Crystal record: Ta2W2Mo2As5P (Cm)

This crystal was built from TaWMoP3 (Amm2; itself made from MoP by substitution) by replacing 83.3% of the P by As in an ordered pattern.

Method
Structure relaxed by LDA in the program VASP. Relaxed separately: the machine-learned potential SevenNet-l3i5.

Computing times, on virtual CPUs of a shared server
Method | k-points | One run
LDA (VASP) | 7×7×4 | not given
r2SCAN (GPAW) | 7×7×4 | 8.8 min on 8 CPUs
SevenNet-l3i5 | n/a | under 1 s on 1 CPU
One run is the wall time to compute the 12-atom cell from scratch, at fixed geometry with those k-points, plus any analysis of its bands, orbitals and charges, which differs between methods.

The density of states is a broadened average over interpolated bands, and can be 20% or more from the value at the Fermi level itself. The formation energy's elemental references include orthorhombic P.

Structure
Monoclinic, Cm (No. 8), with a = 6.606 Å, b = 6.653 Å, c = 8.790 Å, β = 100.8°
As 2a (0.306, 0, 0.223), 2a (0.137, 0, 0.549), 2a (0.638, 0, 0.549), 2a (0.470, 0, 0.894), 2a (0.977, 0, 0.894)
P 2a (0.806, 0, 0.224)
Mo 4b (0.081, 0.250, 0.323)
Ta 4b (0.417, 0.250, 0.667)
W 4b (0.252, 0.256, 0.009)

Stability
At 0 K, SevenNet-l3i5 finds a vibration that is very soft or unstable. Its LDA energy of mixing from TaWMoP3 and TaWMoAs3 in the Amm2 structure is +9 meV/atom.

Properties
Property | LDA | SevenNet-l3i5
Formation energy (eV/atom) | −0.358 | −0.299
Volume per atom (Å³) | 15.81 | 16.73
Density of states within 0.4 eV of E_F (states/eV per atom) | 0.45 | n/a

It has no band gap in LDA, and the states at the Fermi level are mainly Mo d, W d and Ta d.